Relaxed structures: Cu3Al

The amount of Pd in Cu3Al was varied, by putting it in place of one Cu atom (site 2 of 2) in cells of 32, 20 and 8 atoms. In each cell the atoms and the lattice relaxed.

Cu3Al (I4/mmm), relaxed in r2SCAN (our DFT code):
{"group": "I4/mmm", "cell": {"a": 3.604, "c": 7.424}, "sites": [["Al", "2b", 0, 0, 0.5], ["Cu", "2a", 0, 0, 0], ["Cu", "4d", 0, 0.5, 0.25]]}

Cu3Al (I4/mmm), relaxed in PBEsol (our DFT code):
{"group": "I4/mmm", "cell": {"a": 3.592, "c": 7.411}, "sites": [["Al", "2b", 0, 0, 0.5], ["Cu", "2a", 0, 0, 0], ["Cu", "4d", 0, 0.5, 0.25]]}

Cu3Al (I4/mmm), relaxed in HSE06 (our DFT code):
{"group": "I4/mmm", "cell": {"a": 3.649, "c": 7.485}, "sites": [["Al", "2b", 0, 0, 0.5], ["Cu", "2a", 0, 0, 0], ["Cu", "4d", 0, 0.5, 0.25]]}

Cu3Al (I4/mmm), relaxed in HSE03 (our DFT code):
{"group": "I4/mmm", "cell": {"a": 3.653, "c": 7.485}, "sites": [["Al", "2b", 0, 0, 0.5], ["Cu", "2a", 0, 0, 0], ["Cu", "4d", 0, 0.5, 0.25]]}

Cu3Al (I4/mmm), relaxed in rev-vdW-DF2 (CP2K):
{"group": "I4/mmm", "cell": {"a": 3.675, "c": 7.442}, "sites": [["Al", "2b", 0, 0, 0.5], ["Cu", "2a", 0, 0, 0], ["Cu", "4d", 0, 0.5, 0.25]]}

Pd substituting for Cu (site 2 of 2) in Cu3Al (I4/mmm), 4.17% Pd, relaxed in r2SCAN (our DFT code):
{"group": "I-4m2", "cell": {"a": 7.261, "c": 14.775}, "sites": [["Al", "8i", 0, 0.2507, 0.6261], ["Al", "8i", 0, 0.2531, 0.1235], ["Cu", "2a", 0, 0, 0], ["Cu", "2b", 0, 0, 0.5], ["Cu", "2c", 0, 0.5, 0.25], ["Cu", "4e", 0, 0, 0.2493], ["Cu", "4f", 0, 0.5, 0.5013], ["Cu", "8g", 0.2486, 0.2486, 0.5], ["Cu", "8h", 0.2439, 0.2561, 0.25], ["Cu", "8i", 0, 0.243, 0.877], ["Cu", "8i", 0, 0.2485, 0.3759], ["Pd", "2d", 0, 0.5, 0.75]]}

Pd substituting for Cu (site 2 of 2) in Cu3Al (I4/mmm), 4.17% Pd, relaxed in PBEsol (our DFT code):
{"group": "I-4m2", "cell": {"a": 7.234, "c": 14.762}, "sites": [["Al", "8i", 0, 0.2509, 0.6261], ["Al", "8i", 0, 0.2529, 0.1236], ["Cu", "2a", 0, 0, 0], ["Cu", "2b", 0, 0, 0.5], ["Cu", "2c", 0, 0.5, 0.25], ["Cu", "4e", 0, 0, 0.2494], ["Cu", "4f", 0, 0.5, 0.5011], ["Cu", "8g", 0.2487, 0.2487, 0.5], ["Cu", "8h", 0.244, 0.256, 0.25], ["Cu", "8i", 0, 0.2432, 0.8769], ["Cu", "8i", 0, 0.2484, 0.3759], ["Pd", "2d", 0, 0.5, 0.75]]}

Pd substituting for Cu (site 2 of 2) in Cu3Al (I4/mmm), 4.17% Pd, relaxed in HSE06 (our DFT code):
{"group": "I-4m2", "cell": {"a": 7.344, "c": 14.91}, "sites": [["Al", "8i", 0, 0.2524, 0.6272], ["Al", "8i", 0, 0.2539, 0.1231], ["Cu", "2a", 0, 0, 0], ["Cu", "2b", 0, 0, 0.5], ["Cu", "2c", 0, 0.5, 0.25], ["Cu", "4e", 0, 0, 0.2492], ["Cu", "4f", 0, 0.5, 0.5015], ["Cu", "8g", 0.2483, 0.2483, 0.5], ["Cu", "8h", 0.2438, 0.2562, 0.25], ["Cu", "8i", 0, 0.2427, 0.8767], ["Cu", "8i", 0, 0.2477, 0.3759], ["Pd", "2d", 0, 0.5, 0.75]]}

Pd substituting for Cu (site 2 of 2) in Cu3Al (I4/mmm), 4.17% Pd, relaxed in HSE03 (our DFT code):
{"group": "I-4m2", "cell": {"a": 7.352, "c": 14.904}, "sites": [["Al", "8i", 0, 0.2523, 0.6271], ["Al", "8i", 0, 0.2538, 0.1231], ["Cu", "2a", 0, 0, 0], ["Cu", "2b", 0, 0, 0.5], ["Cu", "2c", 0, 0.5, 0.25], ["Cu", "4e", 0, 0, 0.2493], ["Cu", "4f", 0, 0.5, 0.5015], ["Cu", "8g", 0.2483, 0.2483, 0.5], ["Cu", "8h", 0.2439, 0.2561, 0.25], ["Cu", "8i", 0, 0.2427, 0.8767], ["Cu", "8i", 0, 0.2478, 0.3759], ["Pd", "2d", 0, 0.5, 0.75]]}

Pd substituting for Cu (site 2 of 2) in Cu3Al (I4/mmm), 6.67% Pd, relaxed in r2SCAN (our DFT code):
{"group": "I-4", "cell": {"a": 8.241, "c": 7.218}, "sites": [["Al", "2d", 0, 0.5, 0.75], ["Al", "8g", 0.0988, 0.8013, 0.2489], ["Cu", "2b", 0, 0, 0.5], ["Cu", "2c", 0, 0.5, 0.25], ["Cu", "8g", 0.1013, 0.3002, 0.4997], ["Cu", "8g", 0.1016, 0.3056, 0.0018], ["Cu", "8g", 0.1021, 0.7951, 0.7459], ["Pd", "2a", 0, 0, 0]]}

Pd substituting for Cu (site 2 of 2) in Cu3Al (I4/mmm), 6.67% Pd, relaxed in PBEsol (our DFT code):
{"group": "I-4", "cell": {"a": 8.211, "c": 7.205}, "sites": [["Al", "2d", 0, 0.5, 0.75], ["Al", "8g", 0.0988, 0.8012, 0.2487], ["Cu", "2b", 0, 0, 0.5], ["Cu", "2c", 0, 0.5, 0.25], ["Cu", "8g", 0.1011, 0.3002, 0.4997], ["Cu", "8g", 0.1016, 0.3054, 0.0018], ["Cu", "8g", 0.1021, 0.7953, 0.7462], ["Pd", "2a", 0, 0, 0]]}

Pd substituting for Cu (site 2 of 2) in Cu3Al (I4/mmm), 6.67% Pd, relaxed in HSE06 (our DFT code):
{"group": "I-4", "cell": {"a": 8.306, "c": 7.331}, "sites": [["Al", "2d", 0, 0.5, 0.75], ["Al", "8g", 0.098, 0.803, 0.2463], ["Cu", "2b", 0, 0, 0.5], ["Cu", "2c", 0, 0.5, 0.25], ["Cu", "8g", 0.1007, 0.2995, 0.4994], ["Cu", "8g", 0.1022, 0.3061, 0.0022], ["Cu", "8g", 0.1024, 0.795, 0.7471], ["Pd", "2a", 0, 0, 0]]}

Pd substituting for Cu (site 2 of 2) in Cu3Al (I4/mmm), 6.67% Pd, relaxed in HSE03 (our DFT code):
{"group": "I-4", "cell": {"a": 8.312, "c": 7.332}, "sites": [["Al", "2d", 0, 0.5, 0.75], ["Al", "8g", 0.098, 0.803, 0.2464], ["Cu", "2b", 0, 0, 0.5], ["Cu", "2c", 0, 0.5, 0.25], ["Cu", "8g", 0.1007, 0.2996, 0.4994], ["Cu", "8g", 0.1022, 0.306, 0.0022], ["Cu", "8g", 0.1024, 0.795, 0.7471], ["Pd", "2a", 0, 0, 0]]}

Pd substituting for Cu (site 2 of 2) in Cu3Al (I4/mmm), 16.7% Pd, relaxed in r2SCAN (our DFT code):
8
Lattice="-1.8654 1.8654 3.5704 1.8654 -1.8654 3.5704 3.7617 3.7617 0" pbc="T T T"
Al 1.864 1.864 0
Cu 3.696 3.696 0
Cu 1.873 0.008 1.785
Pd 0.008 1.873 1.785
Cu 3.754 1.889 1.785
Cu 1.889 3.754 1.785
Al 0.016 0.016 3.57
Cu 1.946 1.946 3.57

Pd substituting for Cu (site 2 of 2) in Cu3Al (I4/mmm), 16.7% Pd, relaxed in PBEsol (our DFT code):
8
Lattice="-1.8483 1.8483 3.6055 1.8483 -1.8483 3.6055 3.7225 3.7225 0" pbc="T T T"
Al 1.842 1.842 0
Cu 3.658 3.658 0
Cu 1.855 0.006 1.803
Pd 0.006 1.855 1.803
Cu 3.716 1.868 1.803
Cu 1.868 3.716 1.803
Al 0.019 0.019 3.606
Cu 1.926 1.926 3.606

Pd substituting for Cu (site 2 of 2) in Cu3Al (I4/mmm), 16.7% Pd, relaxed in HSE06 (our DFT code):
8
Lattice="-1.8848 1.8848 3.5924 1.8848 -1.8848 3.5924 3.7999 3.7999 0" pbc="T T T"
Al 1.867 1.867 0
Cu 3.731 3.731 0
Cu 1.892 0.008 1.796
Pd 0.008 1.892 1.796
Cu 3.792 1.908 1.796
Cu 1.908 3.792 1.796
Al 0.033 0.033 3.592
Cu 1.968 1.968 3.592

Pd substituting for Cu (site 2 of 2) in Cu3Al (I4/mmm), 16.7% Pd, relaxed in HSE03 (our DFT code):
8
Lattice="-1.8851 1.8851 3.5975 1.8851 -1.8851 3.5975 3.8008 3.8008 0" pbc="T T T"
Al 1.868 1.868 0
Cu 3.733 3.733 0
Cu 1.893 0.008 1.799
Pd 0.008 1.893 1.799
Cu 3.793 1.908 1.799
Cu 1.908 3.793 1.799
Al 0.033 0.033 3.597
Cu 1.968 1.968 3.597

Pd substituting for Cu (site 2 of 2) in Cu3Al (I4/mmm), 16.7% Pd, relaxed in rev-vdW-DF2 (CP2K):
8
Lattice="-1.8816 1.8816 3.6338 1.8816 -1.8816 3.6338 3.7965 3.7965 0" pbc="T T T"
Al 1.875 1.875 0
Cu 3.729 3.729 0
Cu 1.89 0.008 1.817
Pd 0.008 1.89 1.817
Cu 3.788 1.907 1.817
Cu 1.907 3.788 1.817
Al 0.024 0.024 3.634
Cu 1.966 1.966 3.634
